Relaxed structures: Mn4NiAl5

Biaxial strain was applied to Mn4NiAl5 in the (100) plane. Positive strain is tensile. The atoms and the rest of the lattice relaxed, so that the only stress is the imposed one.

Mn4NiAl5 (P4/mmm), spin-polarized, relaxed in r2SCAN (VASP):
{"group": "P4/mmm", "cell": {"a": 2.737, "c": 17.461}, "sites": [["Al", "1d", 0.5, 0.5, 0.5], ["Al", "2h", 0.5, 0.5, 0.0887], ["Al", "2h", 0.5, 0.5, 0.2943], ["Mn", "2g", 0, 0, 0.1905], ["Mn", "2g", 0, 0, 0.3973], ["Ni", "1a", 0, 0, 0]]}

Mn4NiAl5 (P4/mmm), -2% biaxial strain in the (100) plane, spin-polarized, relaxed in r2SCAN (VASP):
{"group": "Pmmm", "cell": {"a": 2.682, "b": 2.763, "c": 17.115}, "sites": [["Al", "1h", 0.5, 0.5, 0.5], ["Al", "2t", 0.5, 0.5, 0.0894], ["Al", "2t", 0.5, 0.5, 0.2947], ["Mn", "2q", 0, 0, 0.1912], ["Mn", "2q", 0, 0, 0.3974], ["Ni", "1a", 0, 0, 0]]}

Mn4NiAl5 (P4/mmm), -2% biaxial strain in the (100) plane, spin-polarized, relaxed in PBEsol (VASP):
{"group": "Pmmm", "cell": {"a": 2.696, "b": 2.793, "c": 16.194}, "sites": [["Al", "1h", 0.5, 0.5, 0.5], ["Al", "2t", 0.5, 0.5, 0.0933], ["Al", "2t", 0.5, 0.5, 0.2963], ["Mn", "2q", 0, 0, 0.1944], ["Mn", "2q", 0, 0, 0.3979], ["Ni", "1a", 0, 0, 0]]}

Mn4NiAl5 (P4/mmm), -1% biaxial strain in the (100) plane, spin-polarized, relaxed in r2SCAN (VASP):
{"group": "Pmmm", "cell": {"a": 2.709, "b": 2.749, "c": 17.289}, "sites": [["Al", "1h", 0.5, 0.5, 0.5], ["Al", "2t", 0.5, 0.5, 0.089], ["Al", "2t", 0.5, 0.5, 0.2944], ["Mn", "2q", 0, 0, 0.1907], ["Mn", "2q", 0, 0, 0.3972], ["Ni", "1a", 0, 0, 0]]}

Mn4NiAl5 (P4/mmm), -1% biaxial strain in the (100) plane, spin-polarized, relaxed in PBEsol (VASP):
{"group": "Pmmm", "cell": {"a": 2.723, "b": 2.771, "c": 16.359}, "sites": [["Al", "1h", 0.5, 0.5, 0.5], ["Al", "2t", 0.5, 0.5, 0.0932], ["Al", "2t", 0.5, 0.5, 0.2962], ["Mn", "2q", 0, 0, 0.1943], ["Mn", "2q", 0, 0, 0.3979], ["Ni", "1a", 0, 0, 0]]}

Mn4NiAl5 (P4/mmm), +1% biaxial strain in the (100) plane, spin-polarized, relaxed in r2SCAN (VASP):
{"group": "Pmmm", "cell": {"a": 2.726, "b": 2.764, "c": 17.639}, "sites": [["Al", "1h", 0.5, 0.5, 0.5], ["Al", "2t", 0.5, 0.5, 0.0881], ["Al", "2t", 0.5, 0.5, 0.2936], ["Mn", "2q", 0, 0, 0.1897], ["Mn", "2q", 0, 0, 0.3968], ["Ni", "1a", 0, 0, 0]]}

Mn4NiAl5 (P4/mmm), +1% biaxial strain in the (100) plane, spin-polarized, relaxed in PBEsol (VASP):
{"group": "Pmmm", "cell": {"a": 2.732, "b": 2.778, "c": 16.689}, "sites": [["Al", "1h", 0.5, 0.5, 0.5], ["Al", "2t", 0.5, 0.5, 0.0927], ["Al", "2t", 0.5, 0.5, 0.2959], ["Mn", "2q", 0, 0, 0.1938], ["Mn", "2q", 0, 0, 0.3978], ["Ni", "1a", 0, 0, 0]]}

Mn4NiAl5 (P4/mmm), +2% biaxial strain in the (100) plane, spin-polarized, relaxed in r2SCAN (VASP):
{"group": "Pmmm", "cell": {"a": 2.717, "b": 2.791, "c": 17.813}, "sites": [["Al", "1h", 0.5, 0.5, 0.5], ["Al", "2t", 0.5, 0.5, 0.0874], ["Al", "2t", 0.5, 0.5, 0.2934], ["Mn", "2q", 0, 0, 0.1892], ["Mn", "2q", 0, 0, 0.3966], ["Ni", "1a", 0, 0, 0]]}

Mn4NiAl5 (P4/mmm), +2% biaxial strain in the (100) plane, spin-polarized, relaxed in PBEsol (VASP):
{"group": "Pmmm", "cell": {"a": 2.717, "b": 2.806, "c": 16.855}, "sites": [["Al", "1h", 0.5, 0.5, 0.5], ["Al", "2t", 0.5, 0.5, 0.0924], ["Al", "2t", 0.5, 0.5, 0.2958], ["Mn", "2q", 0, 0, 0.1934], ["Mn", "2q", 0, 0, 0.3978], ["Ni", "1a", 0, 0, 0]]}

Mn4NiAl5 (P4/mmm), +2% biaxial strain in the (100) plane, other dimensions held, spin-polarized, relaxed in r2SCAN (VASP):
{"group": "Pmmm", "cell": {"a": 2.737, "b": 2.791, "c": 17.813}, "sites": [["Al", "1h", 0.5, 0.5, 0.5], ["Al", "2t", 0.5, 0.5, 0.0872], ["Al", "2t", 0.5, 0.5, 0.2933], ["Mn", "2q", 0, 0, 0.1891], ["Mn", "2q", 0, 0, 0.3966], ["Ni", "1a", 0, 0, 0]]}

Mn4NiAl5 (P4/mmm), +2% biaxial strain in the (100) plane, other dimensions held, spin-polarized, relaxed in PBEsol (VASP):
{"group": "Pmmm", "cell": {"a": 2.751, "b": 2.806, "c": 16.855}, "sites": [["Al", "1h", 0.5, 0.5, 0.5], ["Al", "2t", 0.5, 0.5, 0.0921], ["Al", "2t", 0.5, 0.5, 0.2957], ["Mn", "2q", 0, 0, 0.1933], ["Mn", "2q", 0, 0, 0.3977], ["Ni", "1a", 0, 0, 0]]}
